Relaxed structures: Mo4SSe4Te3

One point defect at a time was put into Mo4SSe4Te3: S vacancy; Se-on-S antisite; Se-on-Te antisite (site 1 of 3). The perfect cell has 48 atoms. Its lattice was held, and the atoms relaxed.

Mo4SSe4Te3 (P3m1), relaxed in r2SCAN+D3(BJ):
{"group": "P3m1", "cell": {"a": 3.369, "c": 26.687}, "sites": [["Mo", "1a", 0, 0, 0.1364], ["Mo", "1a", 0, 0, 0.6176], ["Mo", "1c", "2/3", "1/3", 0.3769], ["Mo", "1c", "2/3", "1/3", 0.8637], ["S", "1a", 0, 0, 0.809], ["Se", "1a", 0, 0, 0.3158], ["Se", "1a", 0, 0, 0.4382], ["Se", "1c", "2/3", "1/3", 0.1971], ["Se", "1c", "2/3", "1/3", 0.557], ["Te", "1a", 0, 0, 0.9342], ["Te", "1c", "2/3", "1/3", 0.0664], ["Te", "1c", "2/3", "1/3", 0.6877]]}

A neutral S vacancy in Mo4SSe4Te3 (P3m1), 48-atom cell, spin-polarized, relaxed in r2SCAN+D3(BJ):
{"group": "P3m1", "cell": {"a": 6.739, "c": 26.687}, "sites": [["Mo", "1b", "1/3", "2/3", 0.3825], ["Mo", "1b", "1/3", "2/3", 0.8635], ["Mo", "1c", "2/3", "1/3", 0.1371], ["Mo", "1c", "2/3", "1/3", 0.6222], ["Mo", "3d", 0.1654, 0.3308, 0.1373], ["Mo", "3d", "1/6", 0.3333, 0.6222], ["Mo", "3d", 0.3332, 0.1666, 0.8635], ["Mo", "3d", 0.3335, 0.1667, 0.3822], ["S", "3d", 0.3351, 0.1676, 0.191], ["Se", "1b", "1/3", "2/3", 0.561], ["Se", "1b", "1/3", "2/3", 0.6834], ["Se", "1c", "2/3", "1/3", 0.4427], ["Se", "1c", "2/3", "1/3", 0.8029], ["Se", "3d", 0.1665, 0.3331, 0.4428], ["Se", "3d", 0.1667, 0.3333, 0.8028], ["Se", "3d", 0.3333, 0.1667, 0.6834], ["Se", "3d", 0.3333, 0.1667, 0.561], ["Te", "1b", "1/3", "2/3", 0.0697], ["Te", "1c", "2/3", "1/3", 0.312], ["Te", "1c", "2/3", "1/3", 0.9335], ["Te", "3d", 0.1667, 0.3335, 0.9336], ["Te", "3d", 0.1669, 0.3339, 0.3121], ["Te", "3d", 0.3298, 0.1649, 0.0668]]}

A neutral S vacancy in Mo4SSe4Te3 (P3m1), 48-atom cell, spin-polarized, relaxed in PBE+D3(BJ):
{"group": "P3m1", "cell": {"a": 6.683, "c": 26.025}, "sites": [["Mo", "1b", "1/3", "2/3", 0.3821], ["Mo", "1b", "1/3", "2/3", 0.8647], ["Mo", "1c", "2/3", "1/3", 0.1368], ["Mo", "1c", "2/3", "1/3", 0.6224], ["Mo", "3d", 0.1665, 0.3329, 0.1368], ["Mo", "3d", "1/6", "1/3", 0.6224], ["Mo", "3d", 0.3331, 0.1666, 0.8647], ["Mo", "3d", 0.3334, 0.1667, 0.3818], ["S", "3d", 0.335, 0.1675, 0.1924], ["Se", "1b", "1/3", "2/3", 0.5589], ["Se", "1b", "1/3", "2/3", 0.6858], ["Se", "1c", "2/3", "1/3", 0.4444], ["Se", "1c", "2/3", "1/3", 0.8018], ["Se", "3d", 0.1665, 0.333, 0.4445], ["Se", "3d", 0.1667, 0.3334, 0.8018], ["Se", "3d", 0.3333, 0.1667, 0.6859], ["Se", "3d", 0.3334, 0.1667, 0.5589], ["Te", "1b", "1/3", "2/3", 0.0658], ["Te", "1c", "2/3", "1/3", 0.3089], ["Te", "1c", "2/3", "1/3", 0.9373], ["Te", "3d", 0.1668, 0.3335, 0.9375], ["Te", "3d", 0.167, 0.334, 0.3089], ["Te", "3d", 0.33, 0.165, 0.0638]]}

A neutral Se-on-S antisite in Mo4SSe4Te3 (P3m1), 48-atom cell, relaxed in r2SCAN+D3(BJ):
{"group": "P3m1", "cell": {"a": 6.739, "c": 26.687}, "sites": [["Mo", "1a", 0, 0, 0.3833], ["Mo", "1a", 0, 0, 0.8631], ["Mo", "1b", "1/3", "2/3", 0.1349], ["Mo", "1b", "1/3", "2/3", 0.6233], ["Mo", "3d", 0.0003, 0.5002, 0.3835], ["Mo", "3d", 0.3333, 0.1667, 0.6233], ["Mo", "3d", 0.3379, 0.1689, 0.1351], ["Mo", "3d", 0.5, 0.0001, 0.8631], ["S", "3d", 0.0002, 0.5001, 0.1898], ["Se", "1a", 0, 0, 0.1955], ["Se", "1a", 0, 0, 0.562], ["Se", "1a", 0, 0, 0.6844], ["Se", "1b", "1/3", "2/3", 0.4441], ["Se", "1b", "1/3", "2/3", 0.8024], ["Se", "3d", 0, 0.5, 0.6844], ["Se", "3d", 0.3332, 0.1666, 0.444], ["Se", "3d", 0.3334, 0.1667, 0.8024], ["Se", "3d", 0.5, 0, 0.562], ["Te", "1a", 0, 0, 0.066], ["Te", "1b", "1/3", "2/3", 0.3132], ["Te", "1b", "1/3", "2/3", 0.933], ["Te", "3d", 0.0004, 0.5002, 0.0643], ["Te", "3d", 0.3332, 0.1666, 0.9331], ["Te", "3d", 0.334, 0.167, 0.3134]]}

A neutral Se-on-S antisite in Mo4SSe4Te3 (P3m1), 48-atom cell, relaxed in PBE+D3(BJ):
{"group": "P3m1", "cell": {"a": 6.683, "c": 26.025}, "sites": [["Mo", "1b", "1/3", "2/3", 0.3825], ["Mo", "1b", "1/3", "2/3", 0.8643], ["Mo", "1c", "2/3", "1/3", 0.1347], ["Mo", "1c", "2/3", "1/3", 0.6235], ["Mo", "3d", 0.1644, 0.3288, 0.1347], ["Mo", "3d", 0.1667, 0.3333, 0.6235], ["Mo", "3d", 0.3332, 0.1666, 0.8643], ["Mo", "3d", 0.3339, 0.167, 0.3827], ["S", "3d", 0.3335, 0.1667, 0.1913], ["Se", "1b", "1/3", "2/3", 0.1972], ["Se", "1b", "1/3", "2/3", 0.56], ["Se", "1b", "1/3", "2/3", 0.6869], ["Se", "1c", "2/3", "1/3", 0.4456], ["Se", "1c", "2/3", "1/3", 0.8014], ["Se", "3d", 0.1667, 0.3333, 0.8013], ["Se", "3d", 0.1668, 0.3336, 0.4454], ["Se", "3d", 0.3333, 0.1667, 0.56], ["Se", "3d", 0.3333, 0.1667, 0.6868], ["Te", "1b", "1/3", "2/3", 0.0629], ["Te", "1c", "2/3", "1/3", 0.3096], ["Te", "1c", "2/3", "1/3", 0.9368], ["Te", "3d", 0.1661, 0.3323, 0.31], ["Te", "3d", 0.1668, 0.3335, 0.9369], ["Te", "3d", 0.3339, 0.167, 0.0612]]}

A neutral Se-on-Te antisite (site 1 of 3) in Mo4SSe4Te3 (P3m1), 48-atom cell, relaxed in r2SCAN+D3(BJ):
{"group": "P3m1", "cell": {"a": 6.739, "c": 26.687}, "sites": [["Mo", "1a", 0, 0, 0.1369], ["Mo", "1a", 0, 0, 0.6226], ["Mo", "1c", "2/3", "1/3", 0.3815], ["Mo", "1c", "2/3", "1/3", 0.8636], ["Mo", "3d", 0.0002, 0.5001, 0.137], ["Mo", "3d", 0.1642, 0.3285, 0.3813], ["Mo", "3d", 0.1667, 0.3333, 0.8636], ["Mo", "3d", 0.5, 0, 0.6226], ["S", "1c", "2/3", "1/3", 0.1916], ["S", "3d", 0.1664, 0.3328, 0.1917], ["Se", "1a", 0, 0, 0.3197], ["Se", "1a", 0, 0, 0.4434], ["Se", "1a", 0, 0, 0.8029], ["Se", "1c", "2/3", "1/3", 0.5613], ["Se", "1c", "2/3", "1/3", 0.6838], ["Se", "3d", 0, 0.5, 0.8029], ["Se", "3d", 0.0011, 0.5005, 0.4417], ["Se", "3d", 0.1667, 0.3333, 0.6838], ["Se", "3d", 0.1667, 0.3334, 0.5614], ["Te", "1a", 0, 0, 0.9337], ["Te", "1c", "2/3", "1/3", 0.0665], ["Te", "3d", 0, 0.5, 0.3114], ["Te", "3d", 0.1667, 0.3335, 0.0665], ["Te", "3d", 0.5, 0, 0.9337]]}

A neutral Se-on-Te antisite (site 1 of 3) in Mo4SSe4Te3 (P3m1), 48-atom cell, relaxed in PBE+D3(BJ):
{"group": "P3m1", "cell": {"a": 6.683, "c": 26.025}, "sites": [["Mo", "1a", 0, 0, 0.1363], ["Mo", "1a", 0, 0, 0.6229], ["Mo", "1c", "2/3", "1/3", 0.381], ["Mo", "1c", "2/3", "1/3", 0.8648], ["Mo", "3d", 0.0003, 0.5001, 0.1364], ["Mo", "3d", 0.1643, 0.3286, 0.3807], ["Mo", "3d", 0.1667, 0.3333, 0.8648], ["Mo", "3d", 0.5, 0, 0.6229], ["S", "1c", "2/3", "1/3", 0.1929], ["S", "3d", 0.1663, 0.3326, 0.193], ["Se", "1a", 0, 0, 0.3166], ["Se", "1a", 0, 0, 0.4449], ["Se", "1a", 0, 0, 0.8018], ["Se", "1c", "2/3", "1/3", 0.5593], ["Se", "1c", "2/3", "1/3", 0.6863], ["Se", "3d", 0, 0.5, 0.8018], ["Se", "3d", 0.0012, 0.5006, 0.4434], ["Se", "3d", 0.1667, 0.3333, 0.6863], ["Se", "3d", 0.1667, 0.3334, 0.5593], ["Te", "1a", 0, 0, 0.9374], ["Te", "1c", "2/3", "1/3", 0.0633], ["Te", "3d", 0.1667, 0.3335, 0.0632], ["Te", "3d", 0.5, 0, 0.3082], ["Te", "3d", 0.5, 0, 0.9374]]}
